V3Ni2Ir (C2/m)

V3Ni2Ir was modelled from VIr (P4/mmm) by replacing 66.7% of the Ir by Ni in an ordered pattern.

How was it computed?
The geometry is from r2SCAN (VASP, 500 eV cutoff) under symmetry constraints. Single-point runs followed with RPA@r2SCAN (VASP). Values from the machine-learned potential SevenNet-0 follow a separate relaxation.

Computing times, on virtual CPUs of a shared AMD EPYC server
Method | k-points | One run
r2SCAN (VASP) | 11×11×8 | not given
r2SCAN (GPAW) | 11×11×8 | 16 min on 8 CPUs
RPA@r2SCAN (VASP) | n/a | not given
SevenNet-0 | n/a | under 1 s on 1 CPU
One run is the wall time to compute the 6-atom cell from scratch, at fixed geometry with those k-points, plus any analysis of its bands, orbitals and charges, which differs between methods. The RPA's time for a cell covers about twenty starts of its program, on the primitive cell and several k-meshes, which count as one run.

The properties listed below are for a state with no moment on Ni. The RPA's numerical error is about 5 meV per atom in a crystal with a clear gap and 15 in one without, or at times three times that, so it doesn't resolve smaller differences. Its formation energies count from magnetic elements whose own energies can be 0.1 to 0.2 eV per atom off. The density of states is a broadened average over interpolated bands, and can be 20% or more from the value at the Fermi level itself.

Where are the atoms?
data_V3Ni2Ir
_symmetry_space_group_name_H-M 'C2/m'
_symmetry_Int_Tables_number 12
_cell_length_a 8.248
_cell_length_b 3.662
_cell_length_c 5.194
_cell_angle_alpha 90
_cell_angle_beta 109.22
_cell_angle_gamma 90
loop_
_atom_site_label
_atom_site_fract_x
_atom_site_fract_y
_atom_site_fract_z
V1 0.1664 0 0.328
V2 0 0.5 0
Ni1 0.8298 0 0.156
Ir1 0 0.5 0.5

What is known of its stability?
At 0 K, SevenNet-0 finds it unstable, with imaginary vibration in a supercell of 48 atoms (down to 34i cm⁻¹). Its r2SCAN energy of mixing from VIr and VNi in the P4/mmm structure is −35 meV/atom. In RPA@r2SCAN (VASP), at the r2SCAN geometry, this crystal's energy of mixing from VIr and VNi in the P4/mmm structure is −39.2 meV/atom.

What does the calculation predict?
Property | r2SCAN | RPA@r2SCAN | SevenNet-0
Formation energy (eV/atom) | −0.343 | −0.317 | −0.276
Volume per atom (Å³) | 12.34 | n/a | 12.54
Bulk modulus (GPa) | n/a | n/a | 165
Density of states within 0.4 eV of E_F (states/eV per atom) | 0.83 | n/a | n/a

It has no band gap in r2SCAN, and the states at the Fermi level are mainly V d and Ni d.